Relaxed structures: CdI2

Sheets with different numbers of (0001) layers were taken from layered CdI2, stacked as in the bulk. Each sheet stands free in vacuum, and its atoms and in-plane lattice relaxed.

CdI2 (P3m1), relaxed in optB88-vdW (CP2K):
{"group": "P3m1", "cell": {"a": 4.332, "c": 83.244}, "sites": [["Cd", "1b", "1/3", "2/3", 0.1042], ["Cd", "1b", "1/3", "2/3", 0.1875], ["Cd", "1b", "1/3", "2/3", 0.2708], ["Cd", "1b", "1/3", "2/3", 0.3542], ["Cd", "1b", "1/3", "2/3", 0.4375], ["Cd", "1b", "1/3", "2/3", 0.5208], ["Cd", "1b", "1/3", "2/3", 0.6042], ["Cd", "1b", "1/3", "2/3", 0.6875], ["Cd", "1b", "1/3", "2/3", 0.8542], ["Cd", "1b", "1/3", "2/3", 0.9375], ["Cd", "1c", "2/3", "1/3", 0.0208], ["Cd", "1c", "2/3", "1/3", 0.7708], ["I", "1a", 0, 0, 0.0832], ["I", "1a", 0, 0, 0.1665], ["I", "1a", 0, 0, 0.2498], ["I", "1a", 0, 0, 0.3332], ["I", "1a", 0, 0, 0.4165], ["I", "1a", 0, 0, 0.4998], ["I", "1a", 0, 0, 0.5832], ["I", "1a", 0, 0, 0.6665], ["I", "1a", 0, 0, 0.7498], ["I", "1a", 0, 0, 0.8332], ["I", "1a", 0, 0, 0.9165], ["I", "1a", 0, 0, 0.9998], ["I", "1b", "1/3", "2/3", 0.0418], ["I", "1b", "1/3", "2/3", 0.7918], ["I", "1c", "2/3", "1/3", 0.1252], ["I", "1c", "2/3", "1/3", 0.2085], ["I", "1c", "2/3", "1/3", 0.2918], ["I", "1c", "2/3", "1/3", 0.3752], ["I", "1c", "2/3", "1/3", 0.4585], ["I", "1c", "2/3", "1/3", 0.5418], ["I", "1c", "2/3", "1/3", 0.6252], ["I", "1c", "2/3", "1/3", 0.7085], ["I", "1c", "2/3", "1/3", 0.8752], ["I", "1c", "2/3", "1/3", 0.9585]]}

A sheet of CdI2 (P3m1), 1 layer, relaxed in r2SCAN+D3(BJ) (VASP):
3
Lattice="4.2576 0 0 -2.1288 3.6872 0 0 0 16.4634" pbc="T T F"
I 0 0 6.505
Cd 2.129 1.229 8.232
I 0 2.458 9.959

A sheet of CdI2 (P3m1), 1 layer, relaxed in optB88-vdW (CP2K):
3
Lattice="4.3194 0 0 -2.1597 3.7407 0 0 0 16.4634" pbc="T T F"
I 0 0 6.477
Cd 2.16 1.247 8.232
I 0 2.494 9.987

A sheet of CdI2 (P3m1), 2 layers, relaxed in r2SCAN+D3(BJ) (VASP):
6
Lattice="4.2571 0 0 -2.1285 3.6867 0 0 0 23.273" pbc="T T F"
I 0 0 6.439
Cd 2.129 1.229 8.166
I 0 2.458 9.888
I 0 0 13.386
Cd 0 2.458 15.108
I 2.129 1.229 16.835

A sheet of CdI2 (P3m1), 2 layers, relaxed in optB88-vdW (CP2K):
6
Lattice="4.3249 0 0 -2.1625 3.7455 0 0 0 23.273" pbc="T T F"
I 0 0 6.416
Cd 2.162 1.249 8.171
I 0 2.497 9.92
I 0 0 13.353
Cd 0 2.497 15.103
I 2.162 1.249 16.857

A sheet of CdI2 (P3m1), 3 layers, relaxed in r2SCAN+D3(BJ) (VASP):
9
Lattice="4.2549 0 0 -2.1275 3.6849 0 0 0 30.0799" pbc="T T F"
I 0 0 6.364
Cd 2.127 1.228 8.091
I 0 2.457 9.816
I 0 0 13.317
Cd 0 2.457 15.04
I 2.127 1.228 16.764
I 0 0 20.266
Cd 0 2.457 21.99
I 2.127 1.228 23.718

A sheet of CdI2 (P3m1), 3 layers, relaxed in optB88-vdW (CP2K):
9
Lattice="4.3274 0 0 -2.1637 3.7476 0 0 0 30.0799" pbc="T T F"
I 0 0 6.348
Cd 2.164 1.249 8.102
I 0 2.498 9.851
I 0 0 13.304
Cd 0 2.498 15.055
I 2.164 1.249 16.802
I 0 0 20.219
Cd 0 2.498 21.967
I 2.164 1.249 23.718

A sheet of CdI2 (P3m1), 4 layers, relaxed in r2SCAN+D3(BJ) (VASP):
12
Lattice="4.2572 0 0 -2.1286 3.6868 0 0 0 36.8904" pbc="T T F"
I 0 0 6.353
Cd 2.129 1.229 8.08
I 0 2.458 9.802
I 0 0 13.279
Cd 0 2.458 14.999
I 2.129 1.229 16.719
I 0 0 20.17
Cd 0 2.458 21.89
I 2.129 1.229 23.61
I 0 0 27.09
Cd 0 2.458 28.812
I 2.129 1.229 30.539

A sheet of CdI2 (P3m1), 4 layers, relaxed in optB88-vdW (CP2K):
12
Lattice="4.3295 0 0 -2.1647 3.7494 0 0 0 36.8904" pbc="T T F"
I 0 0 6.313
Cd 2.165 1.25 8.064
I 0 2.5 9.812
I 0 0 13.242
Cd 0 2.5 14.99
I 2.165 1.25 16.737
I 0 0 20.156
Cd 0 2.5 21.903
I 2.165 1.25 23.651
I 0 0 27.076
Cd 0 2.5 28.824
I 2.165 1.25 30.574
